Crystal record: YCo2BSi (I4mm)

YCo2BSi was built from ScCo2BSi (I4mm) by replacing Sc by Y.

r2SCAN: meta-GGA DFT (our DFT code), gave the structure
HSE06: hybrid DFT (our DFT code), relaxed for itself

Computing times, on virtual CPUs of a shared AMD EPYC server
Method | k-points | One run
r2SCAN (our DFT code) | 11×11×11 | 52 s on 1 CPU
r2SCAN+rVV10 (our DFT code) | 11×11×11 | 28 s on 1 CPU
TM (VASP) | 11×11×11 | not given
HSE06 (our DFT code) | 9×9×9 | 45 s on 4 CPUs
PBEsol+DMFT (w2dynamics) | 14×14×14 | not given
One run is the wall time to compute the 5-atom cell from scratch, at fixed geometry with those k-points, plus any analysis of its bands, orbitals and charges, which differs between methods. DMFT's k-points and times are for primitive cells, which can have fewer atoms, and one run covers its bands and all the iterations of its loop.

The properties listed below are for a state with no moment on Co. The plasma energy is the unscreened one, from the bands' slopes on the Fermi surface, which was sampled on a fine grid of its own, and not on the k-mesh. It is not the plasmon's energy, which is shifted by transitions between bands. Among metals that have been measured, Drude fits to optical data mostly come within 10% of such values for simple and noble metals. They are up to about 40% lower for transition metals and their compounds, and lower still for strongly correlated ones. The mean over directions is a root mean square, and can be far from the value in any one direction: here the values in the basal plane and along c differ by a factor of up to 1.6. The resistivity is only the part that phonons cause in a perfect, ordered crystal, by the Boltzmann equation with harmonic phonons and no thermal expansion. In tests, half of 74 compounds measured 1.1 to 2 times r2SCAN's value, or 1.2 to 2.1 times PBEsol's, in part from their defects. A quarter measured more, carbides often several times as much, and a few about a third less than was computed. The mean over directions is the inverse of the mean conductivity, and is near a polycrystal's value. HSE06 tends to make a metal's bands too wide and its moments too large, so a GGA is often nearer to measurement.

data_YCo2BSi
_symmetry_space_group_name_H-M 'I4mm'
_symmetry_Int_Tables_number 107
_cell_length_a 3.705
_cell_length_b 3.705
_cell_length_c 9.377
_cell_angle_alpha 90
_cell_angle_beta 90
_cell_angle_gamma 90
loop_
_atom_site_label
_atom_site_fract_x
_atom_site_fract_y
_atom_site_fract_z
B1 0 0 0.3679
Si1 0 0 0.6363
Y1 0 0 0.9996
Co1 0 0.5 0.268

Property | Method and value
Formation energy (eV/atom) | r2SCAN gives −0.590, HSE06 gives −0.464
Volume per atom (Å³) | r2SCAN gives 12.87, HSE06 gives 12.72
Resistivity from phonons at 300 K (mean over directions), in μΩ cm | r2SCAN gives 15.3
Drude plasma energy (mean over directions), in eV | r2SCAN gives 4.68

It has no band gap in r2SCAN. It has none in HSE06 either. LDA in the program GPAW disagrees on the formation energy, giving −0.748 eV/atom. Dynamical mean-field theory (PBEsol+DMFT in w2dynamics; U = 7.3 eV and J = 0.88 eV on Co d) describes the paramagnet at 600 K. Such results depend on U and J. The paramagnet is a Fermi liquid. It has a mass enhancement of 1.2 and no large unscreened d moment.

At 0 K, r2SCAN finds no imaginary vibration in a supercell of 320 atoms.